Relaxed structures: HfFe4Pt

One point defect at a time was put into HfFe4Pt: Pt-on-Fe antisite; Hf vacancy; Pt vacancy. The perfect cell has 24 atoms. Its lattice was held, and the atoms relaxed.

HfFe4Pt (F-43m), spin-polarized, relaxed in r2SCAN:
{"group": "F-43m", "cell": {"a": 6.883}, "sites": [["Fe", "16e", 0.1249, 0.1249, 0.3751], ["Hf", "4a", 0, 0, 0], ["Pt", "4d", 0.25, 0.25, 0.75]]}

A neutral Pt-on-Fe antisite in HfFe4Pt (F-43m), 24-atom cell, spin-polarized, relaxed in r2SCAN:
{"group": "R3m", "cell": {"a": 9.734, "c": 11.922}, "sites": [["Fe", "9b", 0.0857, 0.1713, 0.7983], ["Fe", "9b", 0.1666, 0.0833, 0.4529], ["Fe", "9b", 0.1676, 0.3351, 0.959], ["Fe", "18c", 0.0015, 0.251, 0.1252], ["Hf", "3a", 0, 0, 0.0037], ["Hf", "9b", 0.1671, 0.3343, 0.3308], ["Pt", "3a", 0, 0, 0.2486], ["Pt", "3a", 0, 0, 0.6285], ["Pt", "9b", 0.1708, 0.3416, 0.5816]]}

A neutral Pt-on-Fe antisite in HfFe4Pt (F-43m), 24-atom cell, spin-polarized, relaxed in PBEsol:
{"group": "R3m", "cell": {"a": 9.544, "c": 11.689}, "sites": [["Fe", "9b", 0.085, 0.17, 0.7986], ["Fe", "9b", 0.1672, 0.3344, 0.9589], ["Fe", "9b", 0.1685, 0.0843, 0.4519], ["Fe", "18c", 0.0005, 0.2504, 0.1252], ["Hf", "3a", 0, 0, 0.0025], ["Hf", "9b", 0.1675, 0.335, 0.3324], ["Pt", "3a", 0, 0, 0.2482], ["Pt", "3a", 0, 0, 0.6243], ["Pt", "9b", 0.1703, 0.3406, 0.5828]]}

A neutral Hf vacancy in HfFe4Pt (F-43m), 24-atom cell, spin-polarized, relaxed in r2SCAN:
{"group": "P-43m", "cell": {"a": 6.883}, "sites": [["Fe", "4e", 0.3733, 0.3733, 0.3733], ["Fe", "12i", 0.1223, 0.1223, 0.3721], ["Hf", "3c", 0, 0.5, 0.5], ["Pt", "4e", 0.247, 0.247, 0.753]]}

A neutral Hf vacancy in HfFe4Pt (F-43m), 24-atom cell, spin-polarized, relaxed in PBEsol:
{"group": "P-43m", "cell": {"a": 6.748}, "sites": [["Fe", "4e", 0.3731, 0.3731, 0.3731], ["Fe", "12i", 0.1221, 0.1221, 0.371], ["Hf", "3c", 0, 0.5, 0.5], ["Pt", "4e", 0.2489, 0.2489, 0.7511]]}

A neutral Pt vacancy in HfFe4Pt (F-43m), 24-atom cell, spin-polarized, relaxed in r2SCAN:
{"group": "P-43m", "cell": {"a": 6.883}, "sites": [["Fe", "4e", 0.3746, 0.3746, 0.6254], ["Fe", "12i", 0.1241, 0.1241, 0.6255], ["Hf", "4e", 0.2478, 0.2478, 0.2478], ["Pt", "3c", 0, 0.5, 0.5]]}

A neutral Pt vacancy in HfFe4Pt (F-43m), 24-atom cell, spin-polarized, relaxed in PBEsol:
{"group": "P-43m", "cell": {"a": 6.748}, "sites": [["Fe", "4e", 0.3755, 0.3755, 0.6245], ["Fe", "12i", 0.1252, 0.1252, 0.6244], ["Hf", "4e", 0.2457, 0.2457, 0.2457], ["Pt", "3c", 0, 0.5, 0.5]]}
